Orthorhombic Ta2AuPd from first principles

Ta2AuPd was modelled from Ta2AuAg (Pmmm; itself made from TaAu by substitution) by replacing Ag by Pd.

Method
We optimised the atoms and lattice with plane-wave PBE in VASP, keeping the symmetry. For comparison we relaxed it with the machine-learned potential MACE-MPA-0.

Computing times, on virtual CPUs of a shared server
Method | k-points | One run
PBE (VASP) | 14×9×7 | not given
r2SCAN (GPAW) | 14×9×7 | 6.6 min on 4 CPUs
MACE-MPA-0 | n/a | under 1 s on 1 CPU
One run is the wall time to compute the 4-atom cell from scratch, at fixed geometry with those k-points, plus any analysis of its bands, orbitals and charges, which differs between methods.

The density of states is a broadened average over interpolated bands, and can be 20% or more from the value at the Fermi level itself. The Fermi velocity is from interpolated bands, which at times puts it 10 to 20% too low.

Properties
Property | PBE | MACE-MPA-0
Formation energy (eV/atom) | −0.166 | −0.170
Volume per atom (Å³) | 16.95 | 16.88
Bulk modulus (GPa) | n/a | 215
Density of states at E_F (states/eV per atom) | 0.62 | n/a
Mean Fermi velocity (10⁵ m/s) | 5.5 | n/a

It has no band gap in PBE, and the states at the Fermi level are mainly Ta d and Pd d. The force field EAM has no result, as it relaxes the crystal to another structure.

Stability
At 0 K, MACE-MPA-0 finds no imaginary vibration in a supercell of 64 atoms.

Structure
The crystal is orthorhombic (Pmmm). Its primitive cell in fractional coordinates:
a, b, c = 2.849, 4.19, 5.681 Å; α, β, γ = 90°, 90°, 90°
Pd 0 0 0.5
Ta 0.5 0.5 0.2543
Ta 0.5 0.5 0.7457
Au 0 0 0